Relaxed structures: InAlS3

In InAlS3, every S atom was replaced by O, Se or Te. Each began in the structure of InAlS3, and the atoms and the lattice relaxed within its symmetry.

InAlS3 (P63/mmc), relaxed in revPBE+D3(BJ) (CP2K):
{"group": "P6_3/mmc", "cell": {"a": 3.906, "c": 15.171}, "sites": [["Al", "2c", "1/3", "2/3", 0.25], ["In", "2a", 0, 0, 0], ["S", "2b", 0, 0, 0.25], ["S", "4f", "1/3", "2/3", 0.0909]]}

InAlO3 (P63/mmc), relaxed in revPBE+D3(BJ) (CP2K):
{"group": "P6_3/mmc", "cell": {"a": 3.258, "c": 11.973}, "sites": [["Al", "2c", "1/3", "2/3", 0.25], ["In", "2a", 0, 0, 0], ["O", "2b", 0, 0, 0.25], ["O", "4f", "1/3", "2/3", 0.0932]]}

InAlSe3 (P63/mmc), unstable to distortion according to a learned potential, relaxed in revPBE+D3(BJ) (CP2K):
{"group": "P6_3/mmc", "cell": {"a": 4.13, "c": 16.028}, "sites": [["Al", "2c", "1/3", "2/3", 0.25], ["In", "2a", 0, 0, 0], ["Se", "2b", 0, 0, 0.25], ["Se", "4f", "1/3", "2/3", 0.0904]]}

InAlTe3 (P63/mmc), unstable to distortion according to a learned potential, relaxed in revPBE+D3(BJ) (CP2K):
{"group": "P6_3/mmc", "cell": {"a": 4.49, "c": 17.396}, "sites": [["Al", "2c", "1/3", "2/3", 0.25], ["In", "2a", 0, 0, 0], ["Te", "2b", 0, 0, 0.25], ["Te", "4f", "1/3", "2/3", 0.0899]]}

InAlSe3 (P63/mmc), held on the lattice of InAlS3, relaxed in revPBE+D3(BJ) (CP2K):
{"group": "P6_3/mmc", "cell": {"a": 3.906, "c": 15.171}, "sites": [["Al", "2c", "1/3", "2/3", 0.25], ["In", "2a", 0, 0, 0], ["Se", "2b", 0, 0, 0.25], ["Se", "4f", "1/3", "2/3", 0.0917]]}
